Li6MgO4 (P63mc)

The starting structure is that of K6MgO4 (P6_3mc), with K replaced by Li.

Method
We optimised the atoms and lattice with plane-wave PBE, keeping the symmetry. We then ran the hybrid HSE06 on the result. For comparison we relaxed it with the machine-learned potential MACE-MPA-0.

Computing times, on virtual CPUs of a shared Intel Xeon (Granite Rapids) server
Method | k-points | One run
PBE | 6×6×7 | 81 s on 1 CPU
r2SCAN | 6×6×7 | 2.8 min on 1 CPU
HSE06 | 3×3×4 | 1.8 min on 4 CPUs
MACE-MPA-0 | n/a | under 1 s on 1 CPU
One run is the wall time to compute the 22-atom cell from scratch, at fixed geometry with those k-points, plus any analysis of its bands, orbitals and charges, which differs between methods.

A machine-learned potential finds that this structure, once disturbed, distorts and gains at least 26 meV per atom.

Structure
{"space_group": "P63mc (No. 186)", "abc_angstrom": [6.77, 6.77, 5.165], "angles": [90, 90, 120], "sites": [["Li", "6c", 0.0903, 0.5451, 0.3238], ["Li", "6c", 0.2664, 0.1332, 0.4873], ["O", "2b", 0.3333, 0.6667, 0.0944], ["O", "6c", 0.3563, 0.1781, 0.0968], ["Mg", "2b", 0.6667, 0.3333, 0.2276]]}

Li has 3 O at 1.85 to 2.18 Å; Mg has 4 O at 1.89 to 1.94 Å.

Stability
At 0 K, MACE-MPA-0 finds it unstable, with imaginary vibration at the zone centre (down to 162i cm⁻¹).

Properties
Property | Method and value
Band gap (eV) | PBE gives 4.32, HSE06 gives 5.92
Formation energy (eV/atom) | PBE gives −1.857, MACE-MPA-0 gives −1.948
Volume per atom (Å³) | PBE gives 9.32, MACE-MPA-0 gives 9.39
Bulk modulus (GPa) | MACE-MPA-0 gives 81
Harmonic-mean electron mass (m_e) | PBE gives 0.600
Harmonic-mean hole mass (m_e) | PBE gives 1.52

In PBE the gap is direct; the valence edge is mainly O p; the conduction edge is mainly Li s and O s.